Relaxed structures: B5As3Sb2

Films of B5As3Sb2 with (100) faces were cut to different thicknesses. Each has the bulk's composition, and bare surfaces. Indices refer to the conventional cell of the ordered crystal (C2). On the cubic axes of the simpler crystal in which As and Sb aren't told apart, (100) is of the type {310}. The in-plane lattice was held at the bulk's, and all atoms relaxed.

B5As3Sb2 (C2), relaxed in PBEsol:
{"group": "C2", "cell": {"a": 11.041, "b": 4.95, "c": 7.812, "beta": 134.83}, "sites": [["As", "2a", 0, 0.4031, 0], ["As", "4c", 0.1044, 0.9001, 0.807], ["B", "2b", 0, 0.1132, 0.5], ["B", "4c", 0.083, 0.6504, 0.2788], ["B", "4c", 0.1938, 0.1673, 0.0833], ["Sb", "4c", 0.2003, 0.3991, 0.6037]]}

B5As3Sb2 (C2), relaxed in r2SCAN+D3(BJ):
{"group": "C2", "cell": {"a": 11.042, "b": 4.95, "c": 7.812, "beta": 134.83}, "sites": [["As", "2a", 0, 0.4034, 0], ["As", "4c", 0.1043, 0.9001, 0.8069], ["B", "2b", 0, 0.1135, 0.5], ["B", "4c", 0.0831, 0.6504, 0.2789], ["B", "4c", 0.1939, 0.1671, 0.0836], ["Sb", "4c", 0.2003, 0.399, 0.6036]]}

The (100) surface of B5As3Sb2 (C2), 3.9 Å film, relaxed in r2SCAN:
10
Lattice="4.9714 0 0 0 7.8459 0 0 0 16.1362" pbc="T T F"
Sb 0.306 7.26 6.257
As 2.919 1.48 7.344
B 4.329 5.684 7.519
B 2.094 3.255 7.652
As 0.176 3.909 8.068
B 1.655 7.832 8.068
B 2.094 4.563 8.484
B 4.329 2.133 8.617
As 2.919 6.338 8.792
Sb 0.306 0.558 9.879

The (100) surface of B5As3Sb2 (C2), 3.9 Å film, relaxed in PBEsol:
10
Lattice="4.9502 0 0 0 7.8116 0 0 0 16.1362" pbc="T T F"
Sb 0.265 7.238 6.271
As 2.918 1.437 7.302
B 4.288 5.645 7.528
B 2.133 3.236 7.646
As 0.201 3.892 8.068
B 1.63 7.797 8.068
B 2.133 4.547 8.491
B 4.288 2.138 8.609
As 2.918 6.346 8.835
Sb 0.265 0.545 9.865

The (100) surface of B5As3Sb2 (C2), 3.9 Å film, relaxed in r2SCAN+D3(BJ):
10
Lattice="4.9504 0 0 0 7.8125 0 0 0 16.1362" pbc="T T F"
Sb 0.297 7.22 6.247
As 2.913 1.463 7.323
B 4.3 5.657 7.518
B 2.099 3.243 7.642
As 0.181 3.892 8.068
B 1.638 7.798 8.068
B 2.099 4.541 8.494
B 4.3 2.127 8.618
As 2.913 6.322 8.813
Sb 0.297 0.564 9.889

The (100) surface of B5As3Sb2 (C2), 7.8 Å film, relaxed in r2SCAN:
20
Lattice="4.9714 0 0 0 7.8459 0 0 0 20.0515" pbc="T T F"
Sb 4.948 6.978 6.359
As 3.025 1.048 6.918
B 3.917 5.296 7.528
B 3.618 3.752 7.767
As 0.692 3.928 7.949
B 1.648 7.661 7.913
B 3.829 2.307 8.501
As 2.693 6.181 8.943
Sb 0.296 0.793 9.479
B 1.434 4.693 9.719
B 3.92 7.033 10.333
Sb 2.782 3.087 10.573
As 0.208 5.545 11.109
B 1.343 1.573 11.55
B 4.134 4.065 12.139
As 3.178 7.798 12.103
B 1.132 0.128 12.285
B 1.431 6.43 12.524
As 0.539 2.832 13.133
Sb 2.462 4.748 13.693

The (100) surface of B5As3Sb2 (C2), 7.8 Å film, relaxed in PBEsol:
20
Lattice="4.9502 0 0 0 7.8116 0 0 0 20.0515" pbc="T T F"
Sb 4.935 6.969 6.385
As 3.014 1.07 6.94
B 3.916 5.279 7.535
B 3.557 3.741 7.777
As 0.686 3.89 7.944
B 1.646 7.637 7.924
B 3.828 2.306 8.52
As 2.684 6.156 8.946
Sb 0.299 0.786 9.489
B 1.424 4.669 9.711
B 3.899 7.006 10.34
Sb 2.774 3.078 10.562
As 0.209 5.519 11.105
B 1.352 1.557 11.532
B 4.121 4.037 12.127
As 3.161 7.785 12.107
B 1.081 0.122 12.274
B 1.441 6.396 12.516
As 0.538 2.794 13.111
Sb 2.46 4.706 13.666

The (100) surface of B5As3Sb2 (C2), 7.8 Å film, relaxed in r2SCAN+D3(BJ):
20
Lattice="4.9504 0 0 0 7.8125 0 0 0 20.0515" pbc="T T F"
Sb 4.931 6.957 6.354
As 3.014 1.059 6.92
B 3.904 5.275 7.521
B 3.586 3.736 7.756
B 1.643 7.635 7.912
As 0.686 3.895 7.955
B 3.821 2.307 8.514
As 2.683 6.155 8.942
Sb 0.298 0.789 9.479
B 1.424 4.671 9.718
B 3.9 7.005 10.333
Sb 2.773 3.074 10.572
As 0.207 5.522 11.11
B 1.345 1.557 11.538
B 4.118 4.041 12.139
As 3.161 7.781 12.096
B 1.111 0.128 12.296
B 1.429 6.401 12.531
As 0.539 2.805 13.131
Sb 2.456 4.719 13.697

The (100) surface of B5As3Sb2 (C2), 11.7 Å film, relaxed in r2SCAN:
30
Lattice="4.9714 0 0 0 7.8459 0 0 0 23.9668" pbc="T T F"
Sb 0.029 6.963 6.348
As 3.068 1.037 6.911
B 3.981 5.29 7.547
B 3.725 3.729 7.754
As 0.774 4 7.94
B 1.705 7.656 7.931
B 3.941 2.277 8.487
As 2.786 6.207 8.957
Sb 0.375 0.746 9.515
B 1.519 4.766 9.706
Sb 2.847 3.114 10.426
B 3.986 7.004 10.452
As 0.337 5.507 11.199
B 1.569 1.488 11.29
B 4.268 3.894 11.983
As 2.805 7.817 11.983
B 1.569 6.301 12.677
As 0.337 2.282 12.768
B 3.986 0.785 13.515
Sb 2.847 4.674 13.541
B 1.519 3.023 14.261
Sb 0.375 7.043 14.451
As 2.786 1.582 15.009
B 3.941 5.512 15.48
B 1.705 0.133 16.036
As 0.774 3.788 16.027
B 3.725 4.06 16.213
B 3.981 2.499 16.42
As 3.068 6.752 17.056
Sb 0.029 0.825 17.619

The (100) surface of B5As3Sb2 (C2), 11.7 Å film, relaxed in PBEsol:
30
Lattice="4.9502 0 0 0 7.8116 0 0 0 23.9668" pbc="T T F"
Sb 0.038 6.955 6.38
As 3.059 1.06 6.939
B 3.978 5.272 7.557
B 3.665 3.715 7.765
As 0.767 3.947 7.946
B 1.701 7.634 7.949
B 3.939 2.278 8.517
As 2.774 6.182 8.963
Sb 0.376 0.741 9.532
B 1.506 4.741 9.705
Sb 2.837 3.104 10.435
B 3.969 6.972 10.459
As 0.336 5.484 11.197
B 1.564 1.483 11.298
B 4.255 3.877 11.983
As 2.796 7.783 11.983
B 1.564 6.272 12.669
As 0.336 2.271 12.77
B 3.969 0.783 13.508
Sb 2.837 4.651 13.532
B 1.506 3.014 14.262
Sb 0.376 7.014 14.435
As 2.774 1.573 15.004
B 3.939 5.477 15.45
B 1.701 0.121 16.018
As 0.767 3.808 16.02
B 3.665 4.04 16.201
B 3.978 2.482 16.41
As 3.059 6.695 17.027
Sb 0.038 0.799 17.587

The (100) surface of B5As3Sb2 (C2), 11.7 Å film, relaxed in r2SCAN+D3(BJ):
30
Lattice="4.9504 0 0 0 7.8125 0 0 0 23.9668" pbc="T T F"
Sb 0.035 6.948 6.35
As 3.059 1.052 6.921
B 3.971 5.273 7.544
B 3.691 3.715 7.744
B 1.699 7.632 7.939
As 0.765 3.958 7.952
B 3.935 2.283 8.507
As 2.775 6.181 8.96
Sb 0.374 0.744 9.524
B 1.509 4.743 9.708
Sb 2.836 3.102 10.434
B 3.967 6.974 10.456
As 0.335 5.484 11.198
B 1.562 1.483 11.294
B 4.251 3.878 11.983
As 2.793 7.784 11.983
B 1.562 6.273 12.672
As 0.335 2.272 12.769
B 3.967 0.782 13.511
Sb 2.836 4.654 13.532
B 1.509 3.013 14.259
Sb 0.374 7.012 14.442
As 2.775 1.575 15.006
B 3.935 5.472 15.459
B 1.699 0.124 16.028
As 0.765 3.798 16.014
B 3.691 4.041 16.223
B 3.971 2.483 16.423
As 3.059 6.704 17.045
Sb 0.035 0.808 17.616

The (100) surface of B5As3Sb2 (C2), 15.7 Å film, relaxed in r2SCAN:
40
Lattice="4.9714 0 0 0 7.8459 0 0 0 27.882" pbc="T T F"
Sb 0.07 6.96 6.343
As 3.106 1.032 6.898
B 4.019 5.291 7.547
B 3.767 3.73 7.748
As 0.817 4.001 7.932
B 1.743 7.656 7.928
B 3.974 2.272 8.467
As 2.823 6.209 8.956
Sb 0.413 0.753 9.51
B 1.559 4.76 9.704
Sb 2.899 3.103 10.409
B 4.029 7.012 10.443
As 0.368 5.508 11.189
B 1.608 1.495 11.29
B 4.298 3.886 11.976
As 2.845 7.825 11.971
B 1.621 6.289 12.65
As 0.391 2.3 12.786
B 4.021 0.845 13.494
Sb 2.86 4.631 13.541
Sb 0.374 7.066 14.341
B 1.535 3.007 14.388
As 2.876 1.551 15.096
B 4.107 5.408 15.232
As 0.359 3.872 15.911
B 1.813 7.811 15.906
B 4.094 2.356 16.592
As 2.853 6.189 16.693
B 1.543 4.686 17.439
Sb 0.413 0.749 17.474
B 4.045 6.938 18.178
Sb 2.898 3.099 18.372
As 0.337 5.489 18.926
B 1.489 1.58 19.415
As 3.303 7.696 19.95
B 4.229 4.042 19.954
B 1.281 0.122 20.134
B 1.533 6.406 20.335
As 0.62 2.82 20.984
Sb 2.555 4.737 21.539

The (100) surface of B5As3Sb2 (C2), 15.7 Å film, relaxed in PBEsol:
40
Lattice="4.9502 0 0 0 7.8116 0 0 0 27.882" pbc="T T F"
Sb 0.078 6.95 6.383
As 3.095 1.052 6.934
B 4.016 5.274 7.566
B 3.706 3.716 7.769
As 0.81 3.948 7.948
B 1.738 7.633 7.954
B 3.971 2.272 8.503
As 2.81 6.183 8.971
Sb 0.413 0.748 9.534
B 1.546 4.733 9.713
Sb 2.889 3.092 10.426
B 4.011 6.98 10.458
As 0.366 5.487 11.197
B 1.603 1.49 11.305
B 4.284 3.872 11.986
As 2.835 7.79 11.98
B 1.615 6.262 12.653
As 0.391 2.291 12.792
B 4.003 0.843 13.493
Sb 2.847 4.61 13.543
Sb 0.371 7.037 14.339
B 1.528 2.992 14.389
As 2.866 1.544 15.09
B 4.09 5.385 15.229
As 0.36 3.856 15.902
B 1.809 7.774 15.896
B 4.078 2.345 16.577
As 2.841 6.16 16.686
B 1.536 4.666 17.424
Sb 0.414 0.743 17.456
B 4.021 6.913 18.169
Sb 2.888 3.087 18.349
As 0.335 5.464 18.911
B 1.496 1.563 19.379
B 4.213 4.014 19.928
As 3.286 7.698 19.934
B 1.231 0.119 20.113
B 1.541 6.372 20.316
As 0.62 2.783 20.948
Sb 2.553 4.696 21.499

The (100) surface of B5As3Sb2 (C2), 15.7 Å film, relaxed in r2SCAN+D3(BJ):
40
Lattice="4.9504 0 0 0 7.8125 0 0 0 27.882" pbc="T T F"
Sb 0.075 6.944 6.355
As 3.096 1.046 6.917
B 4.008 5.275 7.552
B 3.733 3.717 7.747
B 1.736 7.632 7.943
As 0.809 3.96 7.953
B 3.967 2.277 8.495
As 2.811 6.182 8.968
Sb 0.412 0.751 9.526
B 1.549 4.736 9.715
Sb 2.888 3.091 10.426
B 4.01 6.982 10.454
As 0.365 5.486 11.197
B 1.601 1.49 11.302
B 4.282 3.871 11.985
As 2.833 7.792 11.978
B 1.614 6.262 12.653
As 0.389 2.291 12.792
B 4.003 0.842 13.494
Sb 2.847 4.612 13.544
Sb 0.372 7.036 14.338
B 1.528 2.993 14.388
As 2.865 1.544 15.09
B 4.089 5.386 15.229
As 0.358 3.856 15.904
B 1.806 7.776 15.897
B 4.076 2.345 16.58
As 2.841 6.162 16.685
B 1.534 4.666 17.428
Sb 0.413 0.744 17.456
B 4.024 6.912 18.167
Sb 2.887 3.084 18.356
As 0.336 5.465 18.914
B 1.492 1.558 19.387
B 4.212 4.016 19.939
As 3.284 7.688 19.929
B 1.258 0.119 20.135
B 1.533 6.373 20.33
As 0.621 2.789 20.965
Sb 2.55 4.704 21.527
